Y2SeS2 (C2/c)

This crystal was derived from Y2Se3 (C2/c) by replacing 66.7% of the Se by S in an ordered pattern.

The geometry is from r2SCAN (our DFT code, 500 eV cutoff) under symmetry constraints. Single-point runs followed with the hybrid HSE06 (VASP). Values from PBEsol (our DFT code) and the machine-learned potential PET-OMat-S follow a separate relaxation.

Computing times, on virtual CPUs of a shared Intel Xeon server
Method | k-points | One run
r2SCAN (our DFT code) | 5×5×4 | 2.2 min on 1 CPU
PBEsol (our DFT code) | 5×5×4 | 65 s on 1 CPU
r2SCAN+SOC (our DFT code) | 5×5×4 | 86 s on 4 CPUs
DD-PBE0 (VASP) | 3×3×2 | not given
HSE06 (VASP) | 3×3×2 | not given
PET-OMat-S | n/a | under 1 s on 1 CPU
One run is the wall time to compute the 10-atom cell from scratch, at fixed geometry with those k-points, plus any analysis of its bands, orbitals and charges, which differs between methods. One run of DD-PBE0 (VASP) leaves out the run for its permittivity.

The formation energy's elemental references include the S8 molecule.

The crystal is monoclinic (C2/c). Its primitive cell in fractional coordinates:
a, b, c = 6.882, 6.882, 6.927 Å; α, β, γ = 100.63°, 100.63°, 117.47°
Se 0 0.5 0.5
Se 0.5 0 0
S 0.8098 0.6246 0.0003
S 0.1902 0.3754 0.9997
S 0.3754 0.1902 0.4997
S 0.6246 0.8098 0.5003
Y 0.7629 0.2371 0.75
Y 0.2371 0.7629 0.25
Y 0.4199 0.5801 0.75
Y 0.5801 0.4199 0.25

Y has 4 S at 2.71 to 2.76 and 2 Se at 2.83 to 2.90 Å.

Property | r2SCAN | HSE06 | PBEsol | PET-OMat-S
Band gap (eV) | 1.81 | 2.31 | 1.31 | n/a
Formation energy (eV/atom) | −2.348 | n/a | −2.051 | −2.034
Volume per atom (Å³) | 27.21 | n/a | 26.26 | 27.30
Mean static permittivity | 15.1 | n/a | 16.5 | n/a
Bulk modulus (GPa) | n/a | n/a | 55 | 50
Harmonic-mean electron mass (m_e) | 0.467 | n/a | 0.422 | n/a

In r2SCAN the gap is nearly direct; the valence edge is mainly Se p; the conduction edge is mainly Y d.

At 0 K, r2SCAN finds no imaginary vibration at the zone centre. Its r2SCAN energy of mixing from Y2Se3 and Y2S3 in the C2/c structure is −9 meV/atom.